Relaxed structures: Bi5S8

In Bi5S8, one S atom in 16 (3-fold site) was replaced by O, P or Se. All runs used one cell of 26 atoms, in which the atoms and the lattice relaxed.

Bi5S8 (F-43m), relaxed in r2SCAN+rVV10:
{"group": "F-43m", "cell": {"a": 11.554}, "sites": [["Bi", "4a", 0, 0, 0], ["Bi", "16e", 0.1173, 0.1173, 0.3827], ["S", "16e", 0.1179, 0.1179, 0.6179], ["S", "16e", 0.1295, 0.1295, 0.1295]]}

O substituting for S (3-fold site) in Bi5S8 (F-43m), 1 in 16, relaxed in r2SCAN:
26
Lattice="0 5.7585 5.7585 -0.1348 5.8166 -5.8166 -11.6696 0.1347 -0.1347" pbc="T T T"
Bi -11.786 5.944 -5.944
O -5.21 4.907 -4.907
Bi -7.353 4.661 -4.661
S -10.38 4.505 -4.505
Bi -4.699 7.097 -4.489
S -1.584 7.155 -4.324
S -7.39 4.508 -1.795
S -10.17 1.557 -1.557
Bi -7.126 1.554 -1.554
Bi -10.287 4.586 -1.486
S -10.421 7.257 -1.498
S -4.451 1.413 -1.413
S -4.462 7.184 -1.426
S -1.584 10.083 -1.397
S -1.412 4.375 -1.267
Bi -1.534 7.028 -1.269
Bi -4.699 10.248 -1.338
Bi -5.917 5.686 0.073
S -10.119 4.612 1.146
S -7.172 1.644 1.185
Bi -10.287 7.244 1.172
S -7.39 7.553 1.25
Bi -1.375 4.333 1.425
S -1.412 7.025 1.384
S -4.102 4.131 1.627
S -7.172 4.574 4.115

O substituting for S (3-fold site) in Bi5S8 (F-43m), 1 in 16, relaxed in PBEsol:
26
Lattice="0 5.7125 5.7125 -0.099 5.7488 -5.7488 -11.536 0.0987 -0.0987" pbc="T T T"
O -5.058 4.8 -4.8
Bi -7.229 4.551 -4.551
S -10.153 4.394 -4.394
Bi -4.595 7 -4.418
S -1.61 7.14 -4.22
S -7.245 4.389 -1.686
S -10.002 1.581 -1.581
Bi -7.091 1.492 -1.492
Bi -10.177 4.498 -1.465
S -10.252 7.193 -1.481
S -4.387 1.385 -1.385
S -4.348 7.147 -1.435
S -1.61 9.933 -1.427
S -1.361 4.315 -1.299
Bi -1.447 7.015 -1.302
Bi -4.595 10.13 -1.287
Bi -0.001 0.01 -0.01
Bi -5.765 5.637 0.076
S -7.16 1.534 1.239
S -10.063 4.497 1.215
Bi -10.177 7.178 1.215
S -7.245 7.399 1.323
Bi -1.308 4.306 1.406
S -1.361 7.011 1.398
S -4.138 4.103 1.609
S -7.16 4.473 4.178

O substituting for S (3-fold site) in Bi5S8 (F-43m), 1 in 16, relaxed in r2SCAN+rVV10:
26
Lattice="0 5.7209 5.7209 -0.1214 5.7276 -5.7276 -11.6043 0.12 -0.12" pbc="T T T"
O -5.201 4.817 -4.817
Bi -7.353 4.619 -4.619
S -10.345 4.401 -4.401
Bi -4.668 6.99 -4.388
S -1.605 7.037 -4.214
S -7.324 4.477 -1.794
Bi -7.068 1.567 -1.567
S -10.057 1.523 -1.523
S -10.361 7.191 -1.47
S -4.392 1.402 -1.402
Bi -10.216 4.514 -1.441
S -4.44 7.057 -1.336
S -1.605 9.935 -1.317
Bi -4.668 10.109 -1.269
S -1.386 4.276 -1.234
Bi -1.526 6.934 -1.213
Bi -0.003 0.001 -0.001
Bi -5.901 5.57 0.151
S -7.148 1.693 1.172
S -10.004 4.524 1.197
Bi -10.216 7.162 1.207
S -7.324 7.515 1.244
S -1.386 6.955 1.445
Bi -1.314 4.26 1.461
S -4.035 4.091 1.63
S -7.148 4.549 4.028

P substituting for S (3-fold site) in Bi5S8 (F-43m), 1 in 16, relaxed in r2SCAN:
26
Lattice="0 5.7747 5.7747 -0.1033 5.8481 -5.8481 -11.6469 0.1028 -0.1028" pbc="T T T"
S -10.189 4.473 -4.473
Bi -7.165 4.492 -4.492
P -4.453 4.454 -4.454
S -7.281 7.201 -4.536
Bi -4.52 7.156 -4.502
S -10.169 1.621 -1.621
S -7.356 4.441 -1.562
S -4.459 7.336 -1.561
Bi -10.368 4.569 -1.536
S -10.39 7.304 -1.53
Bi -7.168 1.359 -1.359
S -4.451 1.368 -1.368
S -1.403 4.48 -1.445
Bi -1.417 7.214 -1.439
S -7.281 10.311 -1.427
Bi -4.52 10.276 -1.381
Bi -11.642 0.105 -0.105
Bi -5.873 5.849 -0.075
S -10.421 4.581 1.194
Bi -10.368 7.311 1.206
Bi -1.456 4.486 1.289
S -1.403 7.219 1.295
S -7.356 7.336 1.334
S -4.474 4.388 1.387
S -1.522 1.55 1.459
S -1.522 4.316 4.225

P substituting for S (3-fold site) in Bi5S8 (F-43m), 1 in 16, relaxed in PBEsol:
26
Lattice="0 5.6887 5.6887 -0.1411 5.7955 -5.7955 -11.526 0.1406 -0.1406" pbc="T T T"
Bi -11.664 5.926 -5.926
S -9.965 4.512 -4.512
Bi -4.535 7.122 -4.474
Bi -7.143 4.448 -4.448
P -4.429 4.396 -4.396
S -7.248 7.15 -4.443
S -10.111 1.644 -1.644
S -7.348 4.307 -1.596
Bi -10.26 4.563 -1.578
S -10.235 7.272 -1.583
S -4.348 7.3 -1.612
S -1.449 4.448 -1.49
Bi -1.424 7.162 -1.473
S -7.248 10.132 -1.461
Bi -7.149 1.362 -1.362
S -4.445 1.4 -1.4
Bi -4.535 10.163 -1.433
Bi -5.826 5.783 -0.094
S -10.299 4.566 1.123
Bi -10.26 7.267 1.126
Bi -1.484 4.46 1.229
S -1.449 7.179 1.24
S -1.525 1.563 1.401
S -4.396 4.28 1.409
S -7.348 7.285 1.382
S -1.525 4.288 4.126

P substituting for S (3-fold site) in Bi5S8 (F-43m), 1 in 16, relaxed in r2SCAN+rVV10:
26
Lattice="0 5.7203 5.7203 -0.1316 5.8089 -5.8089 -11.5489 0.1311 -0.1311" pbc="T T T"
S -10.081 4.483 -4.483
Bi -7.141 4.469 -4.469
Bi -4.515 7.119 -4.478
S -7.268 7.177 -4.492
P -4.423 4.413 -4.413
S -10.088 1.644 -1.644
S -7.323 4.397 -1.577
Bi -10.29 4.568 -1.566
S -10.289 7.299 -1.579
S -4.42 7.29 -1.57
S -1.43 4.436 -1.476
S -7.268 10.212 -1.457
Bi -7.121 1.364 -1.364
S -4.399 1.386 -1.386
Bi -1.424 7.169 -1.449
Bi -4.515 10.199 -1.399
Bi -11.541 0.133 -0.133
Bi -5.835 5.801 -0.081
S -10.329 4.561 1.16
Bi -10.29 7.286 1.153
Bi -1.468 4.46 1.26
S -1.43 7.196 1.284
S -7.323 7.297 1.323
S -1.513 1.56 1.435
S -4.447 4.328 1.393
S -1.513 4.286 4.16

Se substituting for S (3-fold site) in Bi5S8 (F-43m), 1 in 16, relaxed in r2SCAN:
26
Lattice="0 5.8337 5.8337 0.0154 5.8125 -5.8125 -11.6485 -0.0153 0.0153" pbc="T T T"
Bi -7.183 4.418 -4.418
Se -4.336 4.354 -4.354
S -7.15 7.138 -4.435
S -10.127 4.299 -4.299
S -10.154 1.482 -1.482
S -7.339 4.295 -1.468
S -4.302 7.338 -1.504
S -1.356 4.488 -1.362
Bi -1.35 7.202 -1.368
Bi -7.189 1.337 -1.337
S -4.48 1.346 -1.346
Bi -10.284 4.443 -1.342
S -10.279 7.16 -1.326
S -7.15 10.269 -1.304
Bi -0.008 0.003 -0.003
Bi -5.834 5.835 -0.002
S -1.356 7.196 1.346
Bi -4.448 1.381 1.377
S -10.314 4.458 1.376
Bi -1.377 4.476 1.358
Bi -10.284 7.176 1.391
S -1.5 1.536 1.486
S -4.343 4.335 1.499
S -7.339 7.302 1.539
S -1.5 4.348 4.297
Bi -4.448 4.456 4.452

Se substituting for S (3-fold site) in Bi5S8 (F-43m), 1 in 16, relaxed in PBEsol:
26
Lattice="0 5.7799 5.7799 0.0206 5.7574 -5.7574 -11.5402 -0.0206 0.0206" pbc="T T T"
Bi -7.111 4.37 -4.37
S -7.092 7.082 -4.374
Se -4.269 4.291 -4.291
S -10.012 4.241 -4.241
S -10.041 1.479 -1.479
S -7.281 4.237 -1.463
S -4.249 7.275 -1.495
S -1.36 4.431 -1.368
Bi -1.34 7.141 -1.361
Bi -7.127 1.325 -1.325
S -4.419 1.346 -1.346
Bi -10.185 4.395 -1.329
S -10.17 7.106 -1.326
S -7.092 10.154 -1.302
Bi -0.005 0.005 -0.005
Bi -5.779 5.776 0.004
Bi -1.368 4.433 1.347
S -1.36 7.148 1.349
Bi -4.401 1.366 1.37
S -10.204 4.396 1.384
Bi -10.185 7.109 1.385
S -1.498 1.534 1.486
S -4.288 4.275 1.505
S -7.281 7.242 1.543
S -1.498 4.294 4.246
Bi -4.401 4.41 4.413

Se substituting for S (3-fold site) in Bi5S8 (F-43m), 1 in 16, relaxed in r2SCAN+rVV10:
26
Lattice="0 5.7903 5.7903 0.0181 5.7682 -5.7682 -11.5632 -0.0181 0.0181" pbc="T T T"
Bi -7.125 4.381 -4.381
S -7.113 7.101 -4.377
S -10.04 4.258 -4.258
Se -4.279 4.298 -4.298
S -10.074 1.473 -1.473
S -7.292 4.251 -1.458
S -4.259 7.288 -1.498
S -4.43 1.357 -1.357
S -1.366 4.436 -1.373
Bi -1.34 7.151 -1.361
Bi -7.14 1.326 -1.326
Bi -10.206 4.405 -1.33
S -10.182 7.122 -1.332
S -7.113 10.167 -1.311
Bi -0.007 0.002 -0.002
Bi -5.79 5.791 -0.001
Bi -1.369 4.443 1.347
Bi -4.414 1.37 1.368
S -10.22 4.401 1.389
Bi -10.206 7.12 1.385
S -1.366 7.164 1.354
S -1.494 1.532 1.478
S -4.306 4.293 1.497
S -7.292 7.249 1.54
S -1.494 4.312 4.259
Bi -4.414 4.422 4.42
